Ga4AlAs2Sb3 (R3m)

The starting structure is that of GaSb (F-43m), with 2/5 of the Sb replaced by As and 1/5 of the Ga replaced by Al in one ordered arrangement.

Structure relaxed by PBE in the program VASP. Relaxed separately: the machine-learned potential PET-MAD-S 1.6.

Computing times, on virtual CPUs of a shared server
Method | k-points | One run
PBE (VASP) | 8×8×8 | 2.8 min on 4 CPUs
r2SCAN (VASP) | 8×8×8 | 5.3 min on 8 CPUs
PET-MAD-S 1.6 | n/a | 1 s on 1 CPU
One run is the wall time to compute the 10-atom cell from scratch, at fixed geometry with those k-points, plus any analysis of its bands, orbitals and charges, which differs between methods.

The density of states is a broadened average over interpolated bands, and can be 20% or more from the value at the Fermi level itself. The orbitals' densities at the program's own Fermi level add up to more than the PBE density of states. Two such values in three are over 10% too low, and some by half.

The crystal is trigonal (R3m). Its primitive cell in JSON:
{"lattice_angstrom": [[-4.2763, 0.0, 0.0], [-2.1381, -3.7033, 0.0], [-2.1381, 1.2344, 17.4251]], "species": ["Al", "Ga", "Ga", "Ga", "Ga", "As", "As", "Sb", "Sb", "Sb"], "fractional": [[0.7937, 0.6031, 0.8094], [0.0028, 0.9986, 0.9958], [0.5999, 0.2001, 0.6002], [0.4061, 0.797, 0.3909], [0.197, 0.4015, 0.2046], [0.6987, 0.6507, 0.952], [0.1016, 0.4492, 0.3476], [0.4974, 0.2513, 0.7539], [0.303, 0.8485, 0.5456], [0.8999, 0.05, 0.1501]]}

Method | Formation energy (eV/atom) | Volume per atom (Å³) | Bulk modulus (GPa) | Density of states at E_F (states/eV per atom)
PBE | −0.211 | 27.60 | n/a | 0.03
PET-MAD-S 1.6 | −0.298 | 26.58 | 55 | n/a

It has no band gap in PBE. Local-orbital PBEsol in the program CP2K has no result, as it failed a test of convergence.

At 0 K, PET-MAD-S 1.6 finds no imaginary vibration in a supercell of 40 atoms.